Ba8Te2SeSI4 (Immm)

This crystal was modelled from Ba4TeSI2 (P2/m) by rearranging the Te and I atoms into a pattern of space group Cmmm, then replacing 50% of the S by Se in an ordered pattern.

How was it computed?
VASP relaxed the cell in r2SCAN, with PBE PAW potentials (S, Se, Te, I, Ba_sv_GW), a 520 eV cutoff, Gaussian smearing of 0.1 eV. A copy was also relaxed with PBEsol (GPAW) and the machine-learned potential PET-OMAD-S.

Computing times, on virtual CPUs of a shared Intel Xeon server
Method | k-points | One run
r2SCAN (VASP) | 5×5×5 | not given
r2SCAN (GPAW) | 5×5×5 | 49 min on 8 CPUs
PBEsol (GPAW) | 5×5×5 | 4.9 min on 8 CPUs
PET-OMAD-S | n/a | under 1 s on 1 CPU
One run is the wall time to compute the 16-atom cell from scratch, at fixed geometry with those k-points, plus any analysis of its bands, orbitals and charges, which differs between methods.

The formation energy's elemental references include the I2 molecule and the S8 molecule. The density of states is a broadened average over interpolated bands, and can be 20% or more from the value at the Fermi level itself. The k-mesh alone can make changes of about 3% in the density of states, so its trend here is hardly resolved.

Where are the atoms?
The crystal is orthorhombic, Immm (No. 71), with a = 9.685 Å, b = 9.717 Å, c = 13.729 Å. Its sites are Se 2c (0, 0, 1/2); S 2d (0, 1/2, 0); I 8k (1/4, 1/4, 1/4); Te 2a (0, 0, 0), 2b (1/2, 0, 0); Ba 8n (0.246, 0.267, 0), 4j (0, 1/2, 0.2382), 4i (0, 0, 0.2571).

What does the calculation predict?
Formation energy (eV/atom): r2SCAN gives −1.950, PBEsol gives −1.736, PET-OMAD-S gives −1.692
Volume per atom (Å³): r2SCAN gives 40.38, PBEsol gives 38.59, PET-OMAD-S gives 38.09
Bulk modulus (GPa): PET-OMAD-S gives 33
Density of states within 0.4 eV of E_F (states/eV per atom): r2SCAN gives 0.39, PBEsol gives 0.38

It has no band gap in r2SCAN, and the states at the Fermi level are mainly Ba d.

What is known of its stability?
At 0 K, PET-OMAD-S finds no imaginary vibration at the zone centre.